Relaxed structures: SrP6

Hydrostatic pressure was applied to SrP6. The atoms and the lattice relaxed at each pressure.

SrP6 (Fddd), unstable to distortion according to a learned potential, relaxed in PBEsol (VASP):
{"group": "Fddd", "origin": 2, "cell": {"a": 5.156, "b": 10.814, "c": 19.821}, "sites": [["P", "16g", 0.125, 0.125, 0.2895], ["P", "32h", 0.0462, 0.0226, 0.778], ["Sr", "8b", 0.125, 0.125, 0.625]]}

SrP6 (Fddd), unstable to distortion according to a learned potential, relaxed in SOGGA (VASP):
{"group": "Fddd", "origin": 2, "cell": {"a": 5.119, "b": 10.776, "c": 19.553}, "sites": [["P", "16g", 0.125, 0.125, 0.2905], ["P", "32h", 0.0452, 0.0233, 0.778], ["Sr", "8b", 0.125, 0.125, 0.625]]}

SrP6 (Fddd), unstable to distortion according to a learned potential, relaxed in r2SCAN (VASP):
{"group": "Fddd", "origin": 2, "cell": {"a": 5.178, "b": 10.936, "c": 20.776}, "sites": [["P", "16g", 0.125, 0.125, 0.2831], ["P", "32h", 0.0524, 0.0194, 0.7783], ["Sr", "8b", 0.125, 0.125, 0.625]]}

SrP6 (Fddd), at 1 GPa, relaxed in PBEsol (VASP):
{"group": "Fddd", "origin": 2, "cell": {"a": 5.136, "b": 10.794, "c": 19.494}, "sites": [["P", "16g", 0.125, 0.125, 0.2905], ["P", "32h", 0.0454, 0.0229, 0.7784], ["Sr", "8b", 0.125, 0.125, 0.625]]}

SrP6 (Fddd), at 1 GPa, relaxed in SOGGA (VASP):
{"group": "Fddd", "origin": 2, "cell": {"a": 5.098, "b": 10.757, "c": 19.237}, "sites": [["P", "16g", 0.125, 0.125, 0.2916], ["P", "32h", 0.0444, 0.0235, 0.7783], ["Sr", "8b", 0.125, 0.125, 0.625]]}

SrP6 (Fddd), at 1 GPa, relaxed in r2SCAN (VASP):
{"group": "Fddd", "origin": 2, "cell": {"a": 5.167, "b": 10.833, "c": 20.413}, "sites": [["P", "16g", 0.125, 0.125, 0.2858], ["P", "32h", 0.05, 0.0203, 0.7781], ["Sr", "8b", 0.125, 0.125, 0.625]]}

SrP6 (Fddd), at 2 GPa, relaxed in PBEsol (VASP):
{"group": "Fddd", "origin": 2, "cell": {"a": 5.116, "b": 10.774, "c": 19.21}, "sites": [["P", "16g", 0.125, 0.125, 0.2914], ["P", "32h", 0.0445, 0.0232, 0.7787], ["Sr", "8b", 0.125, 0.125, 0.625]]}

SrP6 (Fddd), at 2 GPa, relaxed in SOGGA (VASP):
{"group": "Fddd", "origin": 2, "cell": {"a": 5.078, "b": 10.737, "c": 18.97}, "sites": [["P", "16g", 0.125, 0.125, 0.2926], ["P", "32h", 0.0437, 0.0237, 0.7787], ["Sr", "8b", 0.125, 0.125, 0.625]]}

SrP6 (Fddd), at 2 GPa, relaxed in r2SCAN (VASP):
{"group": "Fddd", "origin": 2, "cell": {"a": 5.149, "b": 10.817, "c": 20.063}, "sites": [["P", "16g", 0.125, 0.125, 0.2868], ["P", "32h", 0.0488, 0.0209, 0.7784], ["Sr", "8b", 0.125, 0.125, 0.625]]}

SrP6 (Fddd), at 4 GPa, relaxed in PBEsol (VASP):
{"group": "Fddd", "origin": 2, "cell": {"a": 5.081, "b": 10.731, "c": 18.752}, "sites": [["P", "16g", 0.125, 0.125, 0.293], ["P", "32h", 0.0432, 0.0236, 0.7794], ["Sr", "8b", 0.125, 0.125, 0.625]]}

SrP6 (Fddd), at 4 GPa, relaxed in SOGGA (VASP):
{"group": "Fddd", "origin": 2, "cell": {"a": 5.046, "b": 10.693, "c": 18.542}, "sites": [["P", "16g", 0.125, 0.125, 0.2941], ["P", "32h", 0.0425, 0.024, 0.7794], ["Sr", "8b", 0.125, 0.125, 0.625]]}

SrP6 (Fddd), at 4 GPa, relaxed in r2SCAN (VASP):
{"group": "Fddd", "origin": 2, "cell": {"a": 5.126, "b": 10.73, "c": 19.512}, "sites": [["P", "16g", 0.125, 0.125, 0.289], ["P", "32h", 0.0458, 0.0223, 0.7787], ["Sr", "8b", 0.125, 0.125, 0.625]]}
